Trigonal Co2CuAl2 from first principles

Co2CuAl2 was derived from Ni2CuAl2 (P3m1; itself made from Al3Ni2 by substitution) by replacing Ni by Co.

VASP relaxed the cell in PBEsol, with PBE PAW potentials (Al, Co, Cu), a 500 eV cutoff, Gaussian smearing of 0.1 eV. A copy was also relaxed with the machine-learned potential MACE-MPA-0.

Computing times, on virtual CPUs of a shared server
Method | k-points | One run
PBEsol (VASP) | 10×10×7 | 68 s on 1 CPU
MACE-MPA-0 | n/a | under 1 s on 1 CPU
One run is the wall time to compute the 5-atom cell from scratch, at fixed geometry with those k-points, plus any analysis of its bands, orbitals and charges, which differs between methods.

The density of states is a broadened average over interpolated bands, and can be 20% or more from the value at the Fermi level itself. The orbitals' densities at the program's own Fermi level add up to more than the PBEsol density of states. Two such values in three are over 10% too low, and some by half. The properties listed below are for a state with no moment on Co.

The crystal is trigonal (P3m1). Its primitive cell in fractional coordinates:
a, b, c = 3.934, 3.934, 4.792 Å; α, β, γ = 90°, 90°, 120°
Al 0 0 0.9583
Al 0.6667 0.3333 0.3799
Co 0.3333 0.6667 0.1402
Co 0.6667 0.3333 0.8797
Cu 0.3333 0.6667 0.6418

Method | Formation energy (eV/atom) | Volume per atom (Å³) | Bulk modulus (GPa) | Density of states at E_F (states/eV per atom)
PBEsol | −0.180 | 12.84 | n/a | 0.74
MACE-MPA-0 | −0.175 | 13.36 | 125 | n/a

It has no band gap in PBEsol, and the states at the Fermi level are mainly Co d.

At 0 K, MACE-MPA-0 finds no imaginary vibration in a supercell of 40 atoms.